Relaxed structures: Ti2Nb5Mo

In Ti2Nb5Mo, one Nb atom in 20 (14-fold site) was replaced by Hf, Ta or W. All runs used one cell of 32 atoms, in which the atoms and the lattice relaxed.

Ti2Nb5Mo (I4/mmm), relaxed in r2SCAN:
{"group": "I4/mmm", "cell": {"a": 4.614, "c": 13.092}, "sites": [["Mo", "2b", 0, 0, 0.5], ["Nb", "2a", 0, 0, 0], ["Nb", "8g", 0, 0.5, 0.1201], ["Ti", "4e", 0, 0, 0.2497]]}

Ti2Nb5Mo (I4/mmm), relaxed in PBEsol:
{"group": "I4/mmm", "cell": {"a": 4.577, "c": 12.907}, "sites": [["Mo", "2b", 0, 0, 0.5], ["Nb", "2a", 0, 0, 0], ["Nb", "8g", 0, 0.5, 0.1213], ["Ti", "4e", 0, 0, 0.2501]]}

Ti2Nb5Mo (I4/mmm), relaxed in HSE06:
{"group": "I4/mmm", "cell": {"a": 4.583, "c": 13.182}, "sites": [["Mo", "2b", 0, 0, 0.5], ["Nb", "2a", 0, 0, 0], ["Nb", "8g", 0, 0.5, 0.1181], ["Ti", "4e", 0, 0, 0.2489]]}

Hf substituting for Nb (14-fold site) in Ti2Nb5Mo (I4/mmm), 1 in 20, relaxed in r2SCAN:
32
Lattice="-4.6171 4.6336 0 -4.6171 -4.6336 0 0 4.6336 13.1166" pbc="T T T"
Mo -6.926 -2.308 0.006
Nb -9.224 0 0.006
Nb -4.627 0 0.006
Mo -6.926 2.308 0.006
Nb -4.617 -2.317 1.577
Nb -6.926 0 1.573
Nb -2.309 0 1.58
Nb -4.617 2.317 1.577
Ti -4.601 0 3.265
Ti -6.926 2.326 3.281
Ti -2.309 2.307 3.281
Ti -4.633 4.634 3.265
Nb -6.926 0 4.942
Nb -4.617 -2.317 4.968
Nb -2.309 0 5.006
Nb -4.617 2.317 4.968
Mo -4.634 0 6.527
Nb -6.926 2.291 6.524
Nb -2.309 2.343 6.524
Mo -4.601 4.634 6.527
Nb -4.617 2.317 8.127
Nb -2.309 4.634 8.097
Nb -4.617 6.95 8.127
Hf -6.926 4.634 8.201
Ti -4.72 0 9.878
Ti -6.926 2.205 9.862
Ti -2.309 2.428 9.862
Ti -4.514 4.634 9.878
Nb -4.617 2.317 11.541
Nb -6.926 4.634 11.513
Nb -4.617 6.95 11.541
Nb -2.309 4.634 11.593

Hf substituting for Nb (14-fold site) in Ti2Nb5Mo (I4/mmm), 1 in 20, relaxed in PBEsol:
32
Lattice="-4.5808 4.5938 0 -4.5808 -4.5938 0 0 4.5938 12.9354" pbc="T T T"
Mo -6.871 -2.289 0.006
Nb -9.152 0 0.006
Nb -4.591 0 0.006
Mo -6.871 2.289 0.006
Nb -4.581 -2.297 1.573
Nb -6.871 0 1.568
Nb -2.29 0 1.574
Nb -4.581 2.297 1.573
Ti -4.566 0 3.225
Ti -6.871 2.305 3.228
Ti -2.29 2.289 3.228
Ti -4.595 4.594 3.225
Nb -4.581 -2.297 4.885
Nb -6.871 0 4.862
Nb -2.29 0 4.918
Nb -4.581 2.297 4.885
Mo -4.598 0 6.438
Nb -6.871 2.27 6.436
Nb -2.29 2.324 6.436
Mo -4.564 4.594 6.438
Nb -4.581 2.297 8.028
Nb -2.29 4.594 8.006
Nb -4.581 6.891 8.028
Hf -6.871 4.594 8.09
Ti -4.67 0 9.733
Ti -6.871 2.2 9.733
Ti -2.29 2.394 9.733
Ti -4.492 4.594 9.733
Nb -6.871 4.594 11.343
Nb -4.581 2.297 11.368
Nb -2.29 4.594 11.415
Nb -4.581 6.891 11.368

Hf substituting for Nb (14-fold site) in Ti2Nb5Mo (I4/mmm), 1 in 20, relaxed in HSE06:
32
Lattice="-4.5886 4.6207 0 -4.5886 -4.6207 0 0 4.6207 13.159" pbc="T T T"
Mo -6.883 -2.3 0.004
Nb -9.164 0 0.003
Nb -4.602 0 0.003
Mo -6.883 2.3 0.004
Nb -4.589 -2.31 1.556
Nb -6.883 0 1.555
Nb -2.294 0 1.565
Nb -4.589 2.31 1.556
Ti -4.574 0 3.27
Ti -6.883 2.322 3.303
Ti -2.294 2.299 3.303
Ti -4.604 4.621 3.27
Nb -4.589 -2.31 5.011
Nb -6.883 0 4.979
Nb -2.294 0 5.046
Nb -4.589 2.31 5.011
Mo -4.606 0 6.546
Nb -6.883 2.29 6.545
Nb -2.294 2.33 6.545
Mo -4.571 4.621 6.546
Nb -4.589 2.31 8.139
Nb -2.294 4.621 8.089
Nb -4.589 6.931 8.139
Hf -6.883 4.621 8.23
Ti -4.731 0 9.919
Ti -6.883 2.16 9.883
Ti -2.294 2.461 9.883
Ti -4.446 4.621 9.919
Nb -4.589 2.31 11.589
Nb -6.883 4.621 11.563
Nb -4.589 6.931 11.589
Nb -2.294 4.621 11.663

Ta substituting for Nb (14-fold site) in Ti2Nb5Mo (I4/mmm), 1 in 20, relaxed in r2SCAN:
32
Lattice="-4.6095 4.6198 0 -4.6095 -4.6198 0 0 4.6198 13.0912" pbc="T T T"
Mo -6.914 -2.309 0
Nb -9.217 0 -0.001
Nb -4.612 0 -0.001
Mo -6.914 2.309 0
Nb -4.61 -2.31 1.574
Nb -6.914 0 1.574
Nb -2.305 0 1.57
Nb -4.61 2.31 1.574
Ti -4.602 0 3.268
Ti -6.914 2.316 3.278
Ti -2.305 2.304 3.278
Ti -4.617 4.62 3.268
Nb -4.61 -2.31 4.967
Nb -6.914 0 4.966
Nb -2.305 0 4.994
Nb -4.61 2.31 4.967
Mo -4.608 0 6.548
Nb -6.914 2.301 6.544
Nb -2.305 2.319 6.544
Mo -4.611 4.62 6.548
Nb -4.61 2.31 8.119
Ta -6.914 4.62 8.117
Nb -2.305 4.62 8.115
Nb -4.61 6.93 8.119
Ti -4.615 0 9.825
Ti -6.914 2.303 9.815
Ti -2.305 2.317 9.815
Ti -4.604 4.62 9.825
Nb -4.61 2.31 11.523
Nb -6.914 4.62 11.503
Nb -2.305 4.62 11.522
Nb -4.61 6.93 11.523

Ta substituting for Nb (14-fold site) in Ti2Nb5Mo (I4/mmm), 1 in 20, relaxed in PBEsol:
32
Lattice="-4.5723 4.5833 0 -4.5723 -4.5833 0 0 4.5833 12.9077" pbc="T T T"
Mo -6.858 -2.29 0
Nb -9.142 0 0
Nb -4.575 0 0
Mo -6.858 2.29 0
Nb -4.572 -2.292 1.566
Nb -6.858 0 1.566
Nb -2.286 0 1.565
Nb -4.572 2.292 1.566
Ti -4.566 0 3.228
Ti -6.858 2.296 3.225
Ti -2.286 2.287 3.225
Ti -4.578 4.583 3.228
Nb -4.572 -2.292 4.883
Nb -6.858 0 4.88
Nb -2.286 0 4.907
Nb -4.572 2.292 4.883
Mo -4.571 0 6.456
Nb -6.858 2.283 6.452
Nb -2.286 2.301 6.452
Mo -4.574 4.583 6.456
Nb -4.572 2.292 8.02
Ta -6.858 4.583 8.02
Nb -2.286 4.583 8.015
Nb -4.572 6.875 8.02
Ti -4.581 0 9.682
Ti -6.858 2.282 9.685
Ti -2.286 2.302 9.685
Ti -4.564 4.583 9.682
Nb -4.572 2.292 11.346
Nb -6.858 4.583 11.324
Nb -2.286 4.583 11.349
Nb -4.572 6.875 11.346

Ta substituting for Nb (14-fold site) in Ti2Nb5Mo (I4/mmm), 1 in 20, relaxed in HSE06:
32
Lattice="-4.5689 4.5993 0 -4.5689 -4.5993 0 0 4.5993 13.1856" pbc="T T T"
Mo -6.853 -2.298 0
Nb -9.135 0 0
Nb -4.572 0 0
Mo -6.853 2.298 0
Nb -4.569 -2.3 1.558
Nb -6.853 0 1.559
Nb -2.284 0 1.557
Nb -4.569 2.3 1.558
Ti -4.56 0 3.282
Ti -6.853 2.308 3.312
Ti -2.284 2.291 3.312
Ti -4.578 4.599 3.282
Nb -4.569 -2.3 5.028
Nb -6.853 0 5.024
Nb -4.569 2.3 5.028
Nb -2.284 0 5.06
Mo -4.57 0 6.593
Nb -6.853 2.29 6.589
Nb -2.284 2.309 6.589
Mo -4.568 4.599 6.593
Nb -2.284 4.599 8.141
Nb -4.569 2.3 8.151
Ta -6.853 4.599 8.157
Nb -4.569 6.899 8.151
Ti -4.579 0 9.907
Ti -6.853 2.289 9.876
Ti -2.284 2.311 9.876
Ti -4.559 4.599 9.907
Nb -4.569 2.3 11.633
Nb -6.853 4.599 11.609
Nb -2.284 4.599 11.633
Nb -4.569 6.899 11.633

W substituting for Nb (14-fold site) in Ti2Nb5Mo (I4/mmm), 1 in 20, relaxed in r2SCAN:
32
Lattice="-4.6129 4.6008 0 -4.6129 -4.6008 0 0 4.6008 13.0595" pbc="T T T"
Nb -4.613 -2.3 1.563
Nb -6.919 0 1.577
Nb -2.306 0 1.556
Nb -4.613 2.3 1.563
Ti -4.608 0 3.272
Ti -6.919 2.311 3.278
Ti -2.306 2.289 3.278
Ti -4.617 4.601 3.272
Nb -4.613 -2.3 4.969
Nb -6.919 0 4.956
Nb -2.306 0 4.968
Nb -4.613 2.3 4.969
Mo -4.601 0 6.558
Nb -6.919 2.316 6.556
Nb -2.306 2.285 6.556
Mo -4.625 4.601 6.558
Nb -4.613 2.3 8.114
W -6.919 4.601 8.11
Nb -2.306 4.601 8.114
Nb -4.613 6.901 8.114
Ti -4.542 0 9.77
Ti -2.306 2.222 9.759
Ti -6.919 2.379 9.759
Ti -4.683 4.601 9.77
Nb -4.613 2.3 11.481
Nb -6.919 4.601 11.495
Nb -2.306 4.601 11.454
Nb -4.613 6.901 11.481
Mo -2.306 2.305 13.051
Nb -4.609 4.601 13.051
Nb -0.004 4.601 13.051
Mo -2.306 6.897 13.051

W substituting for Nb (14-fold site) in Ti2Nb5Mo (I4/mmm), 1 in 20, relaxed in PBEsol:
32
Lattice="-4.5732 4.5639 0 -4.5732 -4.5639 0 0 4.5639 12.8946" pbc="T T T"
Nb -4.573 -2.282 1.559
Nb -6.86 0 1.57
Nb -2.287 0 1.553
Nb -4.573 2.282 1.559
Ti -4.573 0 3.235
Ti -6.86 2.287 3.23
Ti -2.287 2.277 3.23
Ti -4.573 4.564 3.235
Nb -4.573 -2.282 4.889
Nb -6.86 0 4.881
Nb -2.287 0 4.89
Nb -4.573 2.282 4.889
Mo -4.561 0 6.471
Nb -6.86 2.295 6.469
Nb -2.287 2.269 6.469
Mo -4.586 4.564 6.471
Nb -4.573 2.282 8.023
W -6.86 4.564 8.019
Nb -2.287 4.564 8.023
Nb -4.573 6.846 8.023
Ti -4.515 0 9.644
Ti -2.287 2.217 9.646
Ti -6.86 2.347 9.646
Ti -4.632 4.564 9.644
Nb -4.573 2.282 11.326
Nb -6.86 4.564 11.333
Nb -2.287 4.564 11.299
Nb -4.573 6.846 11.326
Mo -2.287 2.286 12.888
Nb -4.569 4.564 12.888
Nb -0.004 4.564 12.888
Mo -2.287 6.842 12.888

W substituting for Nb (14-fold site) in Ti2Nb5Mo (I4/mmm), 1 in 20, relaxed in HSE06:
32
Lattice="-4.6042 4.5562 0 -4.6042 -4.5562 0 0 4.5562 13.1289" pbc="T T T"
Nb -4.604 -2.278 1.546
Nb -2.302 0 1.539
Nb -4.604 2.278 1.546
Nb -6.906 0 1.557
Ti -4.593 0 3.28
Ti -6.906 2.301 3.302
Ti -2.302 2.256 3.302
Ti -4.616 4.556 3.28
Nb -4.604 -2.278 5.024
Nb -6.906 0 5
Nb -2.302 0 5.011
Nb -4.604 2.278 5.024
Mo -4.6 0 6.595
Nb -6.906 2.295 6.596
Nb -2.302 2.261 6.596
Mo -4.609 4.556 6.595
Nb -4.604 2.278 8.134
Nb -2.302 4.556 8.132
Nb -4.604 6.834 8.134
W -6.906 4.556 8.151
Ti -4.517 0 9.832
Ti -2.302 2.181 9.799
Ti -6.906 2.376 9.799
Ti -4.692 4.556 9.832
Nb -2.302 4.556 11.541
Nb -4.604 2.278 11.56
Nb -6.906 4.556 11.58
Nb -4.604 6.834 11.56
Mo -2.302 2.284 13.118
Nb -4.6 4.556 13.118
Nb -0.004 4.556 13.118
Mo -2.302 6.829 13.118
